Relaxed structures: Mo3RuCN

In Mo3RuCN, a fraction x of the Mo atoms was replaced by W. Every composition used one cell of 12 atoms with 6 of these sites, and the atoms and the lattice relaxed.

Mo3RuCN (C2), relaxed in SOGGA (VASP):
{"group": "C2", "cell": {"a": 5.85, "b": 8.183, "c": 4.128, "beta": 134.82}, "sites": [["C", "2a", 0, 0.49, 0], ["Mo", "2a", 0, 0.236, 0], ["Mo", "2a", 0, 0.7456, 0], ["Mo", "2b", 0, 0.0009, 0.5], ["N", "2b", 0, 0.2597, 0.5], ["Ru", "2b", 0, 0.5178, 0.5]]}

Mo3RuCN (started in C2), relaxed in r2SCAN+SOC (our DFT code):
{"group": "Imm2", "cell": {"a": 4.16, "b": 4.179, "c": 8.269}, "sites": [["C", "2a", 0, 0, 0.511], ["Mo", "2a", 0, 0, 0.2558], ["Mo", "2a", 0, 0, 0.765], ["Mo", "2b", 0, 0.5, 0.4987], ["N", "2b", 0, 0.5, 0.2394], ["Ru", "2b", 0, 0.5, 0.9801]]}

Mo3RuCN (C2), relaxed in HSE06 (our DFT code):
{"group": "C2", "cell": {"a": 5.853, "b": 8.202, "c": 4.127, "beta": 134.81}, "sites": [["C", "2a", 0, 0.4889, 0], ["Mo", "2a", 0, 0.235, 0], ["Mo", "2a", 0, 0.7443, 0], ["Mo", "2b", 0, 0.0011, 0.5], ["N", "2b", 0, 0.2621, 0.5], ["Ru", "2b", 0, 0.5187, 0.5]]}

Mo2WRuCN (C2), relaxed in r2SCAN (our DFT code):
{"group": "C2", "cell": {"a": 5.913, "b": 8.221, "c": 4.179, "beta": 134.95}, "sites": [["C", "2a", 0, 0.4906, 0], ["Mo", "2a", 0, 0.2353, 0], ["Mo", "2a", 0, 0.7485, 0], ["N", "2b", 0, 0.2578, 0.5], ["Ru", "2b", 0, 0.5189, 0.5], ["W", "2b", 0, 0.9989, 0.5]]}

Mo2WRuCN (C2), relaxed in PBEsol (our DFT code):
{"group": "C2", "cell": {"a": 5.882, "b": 8.177, "c": 4.153, "beta": 134.89}, "sites": [["C", "2a", 0, 0.4911, 0], ["Mo", "2a", 0, 0.2361, 0], ["Mo", "2a", 0, 0.7485, 0], ["N", "2b", 0, 0.2578, 0.5], ["Ru", "2b", 0, 0.5173, 0.5], ["W", "2b", 0, 0.9992, 0.5]]}

Mo2WRuCN (C2), relaxed in SOGGA (VASP):
{"group": "C2", "cell": {"a": 5.871, "b": 8.15, "c": 4.143, "beta": 134.86}, "sites": [["C", "2a", 0, 0.4913, 0], ["Mo", "2a", 0, 0.2362, 0], ["Mo", "2a", 0, 0.749, 0], ["N", "2b", 0, 0.2582, 0.5], ["Ru", "2b", 0, 0.5168, 0.5], ["W", "2b", 0, 0.9986, 0.5]]}

MoW2RuCN (Imm2), relaxed in r2SCAN (our DFT code):
{"group": "Imm2", "cell": {"a": 4.171, "b": 4.191, "c": 8.242}, "sites": [["C", "2a", 0, 0, 0.5066], ["Mo", "2b", 0, 0.5, 0.509], ["N", "2b", 0, 0.5, 0.2451], ["Ru", "2b", 0, 0.5, 0.9795], ["W", "2a", 0, 0, 0.252], ["W", "2a", 0, 0, 0.7578]]}

MoW2RuCN (started in Imm2), relaxed in PBEsol (our DFT code):
{"group": "C2", "cell": {"a": 5.876, "b": 8.223, "c": 4.147, "beta": 134.87}, "sites": [["C", "2a", 0, 0.4915, 0], ["Mo", "2b", 0, 0.9949, 0.5], ["N", "2b", 0, 0.2575, 0.5], ["Ru", "2b", 0, 0.5201, 0.5], ["W", "2a", 0, 0.2394, 0], ["W", "2a", 0, 0.7466, 0]]}

MoW2RuCN (started in Imm2), relaxed in SOGGA (VASP):
{"group": "C2", "cell": {"a": 5.868, "b": 8.197, "c": 4.14, "beta": 134.86}, "sites": [["C", "2a", 0, 0.4918, 0], ["Mo", "2b", 0, 0.9946, 0.5], ["N", "2b", 0, 0.2576, 0.5], ["Ru", "2b", 0, 0.5194, 0.5], ["W", "2a", 0, 0.2393, 0], ["W", "2a", 0, 0.7473, 0]]}

MoW2RuCN (started in Imm2), relaxed in r2SCAN+SOC (our DFT code):
{"group": "C2", "cell": {"a": 5.911, "b": 8.243, "c": 4.17, "beta": 134.85}, "sites": [["C", "2a", 0, 0.5066, 0], ["Mo", "2b", 0, 0.0092, 0.5], ["N", "2b", 0, 0.7452, 0.5], ["Ru", "2b", 0, 0.4794, 0.5], ["W", "2a", 0, 0.2519, 0], ["W", "2a", 0, 0.7577, 0]]}

MoW2RuCN (started in Imm2), relaxed in HSE06 (our DFT code):
{"group": "C2", "cell": {"a": 5.877, "b": 8.268, "c": 4.126, "beta": 134.59}, "sites": [["C", "2a", 0, 0.4883, 0], ["Mo", "2b", 0, 0.0234, 0.5], ["N", "2b", 0, 0.7624, 0.5], ["Ru", "2b", 0, 0.5028, 0.5], ["W", "2a", 0, 0.2349, 0], ["W", "2a", 0, 0.7382, 0]]}

MoW5Ru2C2N2 (C2), relaxed in PBEsol (our DFT code):
{"group": "C2", "cell": {"a": 5.887, "b": 8.21, "c": 5.885, "beta": 90.19}, "sites": [["C", "4c", 0.2497, 0.7423, 0.2488], ["Mo", "2a", 0, 0.2464, 0], ["N", "2a", 0, 0.5091, 0], ["N", "2b", 0, 0.0034, 0.5], ["Ru", "2a", 0, 0.7724, 0], ["Ru", "2b", 0, 0.2671, 0.5], ["W", "2b", 0, 0.7412, 0.5], ["W", "4c", 0.2442, 0.4983, 0.7473], ["W", "4c", 0.2482, 0.4896, 0.252]]}

MoW5Ru2C2N2 (C2), relaxed in SOGGA (VASP):
{"group": "C2", "cell": {"a": 5.88, "b": 8.229, "c": 5.879, "beta": 90.67}, "sites": [["C", "4c", 0.2496, 0.2609, 0.7506], ["Mo", "2a", 0, 0.2289, 0], ["N", "2a", 0, 0.485, 0], ["N", "2b", 0, 0.9862, 0.5], ["Ru", "2a", 0, 0.751, 0], ["Ru", "2b", 0, 0.2511, 0.5], ["W", "2b", 0, 0.7295, 0.5], ["W", "4c", 0.2479, 0.5089, 0.2507], ["W", "4c", 0.2482, 0.5143, 0.7492]]}

W3RuCN (C2), relaxed in r2SCAN (our DFT code):
{"group": "C2", "cell": {"a": 5.814, "b": 8.682, "c": 4.058, "beta": 134.22}, "sites": [["C", "2a", 0, 0.5158, 0], ["N", "2b", 0, 0.2089, 0.5], ["Ru", "2b", 0, 0.5211, 0.5], ["W", "2a", 0, 0.2686, 0], ["W", "2a", 0, 0.7645, 0], ["W", "2b", 0, 0.9712, 0.5]]}

W3RuCN (C2), relaxed in PBEsol (our DFT code) (doubtful: it relaxed to a cell whose proportions differ from the given one's by over 8%):
{"group": "C2", "cell": {"a": 5.896, "b": 8.187, "c": 4.164, "beta": 134.91}, "sites": [["C", "2a", 0, 0.4939, 0], ["N", "2b", 0, 0.2542, 0.5], ["Ru", "2b", 0, 0.5187, 0.5], ["W", "2a", 0, 0.2406, 0], ["W", "2a", 0, 0.7508, 0], ["W", "2b", 0, 0.9917, 0.5]]}

W3RuCN (C2), relaxed in SOGGA (VASP):
{"group": "C2", "cell": {"a": 5.793, "b": 8.583, "c": 4.048, "beta": 134.31}, "sites": [["C", "2a", 0, 0.516, 0], ["N", "2b", 0, 0.2115, 0.5], ["Ru", "2b", 0, 0.5172, 0.5], ["W", "2a", 0, 0.2675, 0], ["W", "2a", 0, 0.7645, 0], ["W", "2b", 0, 0.9732, 0.5]]}

W3RuCN (C2), relaxed in r2SCAN+SOC (our DFT code):
{"group": "C2", "cell": {"a": 5.81, "b": 8.694, "c": 4.055, "beta": 134.24}, "sites": [["C", "2a", 0, 0.5157, 0], ["N", "2b", 0, 0.2085, 0.5], ["Ru", "2b", 0, 0.5216, 0.5], ["W", "2a", 0, 0.2686, 0], ["W", "2a", 0, 0.7641, 0], ["W", "2b", 0, 0.9714, 0.5]]}

W3RuCN (C2), relaxed in HSE06 (our DFT code):
{"group": "C2", "cell": {"a": 5.785, "b": 8.662, "c": 4.032, "beta": 134.18}, "sites": [["C", "2a", 0, 0.5153, 0], ["N", "2b", 0, 0.2078, 0.5], ["Ru", "2b", 0, 0.5231, 0.5], ["W", "2a", 0, 0.269, 0], ["W", "2a", 0, 0.7632, 0], ["W", "2b", 0, 0.9717, 0.5]]}
